Relaxed structures: LuAl3

Films of LuAl3 with (0001) faces were cut to different thicknesses. Each has the bulk's composition, and bare surfaces. The in-plane lattice was held at the bulk's, and all atoms relaxed.

LuAl3 (P63/mmc), relaxed in r2SCAN (VASP):
{"group": "P6_3/mmc", "cell": {"a": 6.119, "c": 4.543}, "sites": [["Al", "6h", 0.1498, 0.2995, 0.25], ["Lu", "2d", "1/3", "2/3", 0.75]]}

The (0001) surface of LuAl3 (P63/mmc), 4.6 Å film, relaxed in r2SCAN (VASP):
8
Lattice="6.1188 0 0 -3.0594 5.299 0 0 0 15.2906" pbc="T T F"
Al 1.338 0.772 6.471
Al 4.781 0.772 6.471
Al 3.059 3.754 6.471
Lu 0 3.533 6.75
Lu 3.059 1.766 8.541
Al 0 1.545 8.819
Al -1.722 4.527 8.819
Al 1.722 4.527 8.819

The (0001) surface of LuAl3 (P63/mmc), 4.6 Å film, relaxed in PBEsol (VASP):
8
Lattice="6.0491 0 0 -3.0246 5.2387 0 0 0 15.2906" pbc="T T F"
Al 1.358 0.784 6.428
Al 4.691 0.784 6.428
Al 3.025 3.67 6.428
Lu 0 3.492 6.74
Lu 3.025 1.746 8.55
Al 0 1.568 8.863
Al -1.666 4.455 8.863
Al 1.666 4.455 8.863

The (0001) surface of LuAl3 (P63/mmc), 6.9 Å film, relaxed in r2SCAN (VASP):
12
Lattice="6.1188 0 0 -3.0594 5.299 0 0 0 17.5813" pbc="T T F"
Al 1.412 0.815 6.48
Al 4.706 0.815 6.48
Al 3.059 3.668 6.48
Lu 0 3.533 6.686
Al 0 1.524 8.791
Lu 3.059 1.766 8.791
Al -1.739 4.537 8.791
Al 1.739 4.537 8.791
Lu 0 3.533 10.895
Al 1.412 0.815 11.101
Al 4.706 0.815 11.101
Al 3.059 3.668 11.101

The (0001) surface of LuAl3 (P63/mmc), 6.9 Å film, relaxed in PBEsol (VASP):
12
Lattice="6.0491 0 0 -3.0246 5.2387 0 0 0 17.5813" pbc="T T F"
Al 1.42 0.82 6.469
Al 4.629 0.82 6.469
Al 3.025 3.599 6.469
Lu 0 3.492 6.662
Al 0 1.53 8.791
Lu 3.025 1.746 8.791
Al -1.699 4.473 8.791
Al 1.699 4.473 8.791
Lu 0 3.492 10.919
Al 1.42 0.82 11.113
Al 4.629 0.82 11.113
Al 3.025 3.599 11.113

The (0001) surface of LuAl3 (P63/mmc), 9.2 Å film, relaxed in r2SCAN (VASP):
16
Lattice="6.1188 0 0 -3.0594 5.299 0 0 0 19.8719" pbc="T T F"
Al 1.475 0.852 6.444
Al 4.643 0.852 6.444
Al 3.059 3.595 6.444
Lu 0 3.533 6.568
Al 0 1.566 8.771
Al -1.704 4.516 8.771
Al 1.704 4.516 8.771
Lu 3.059 1.766 8.913
Lu 0 3.533 10.959
Al 1.356 0.783 11.101
Al 4.763 0.783 11.101
Al 3.059 3.733 11.101
Lu 3.059 1.766 13.304
Al 0 1.704 13.428
Al -1.584 4.447 13.428
Al 1.584 4.447 13.428
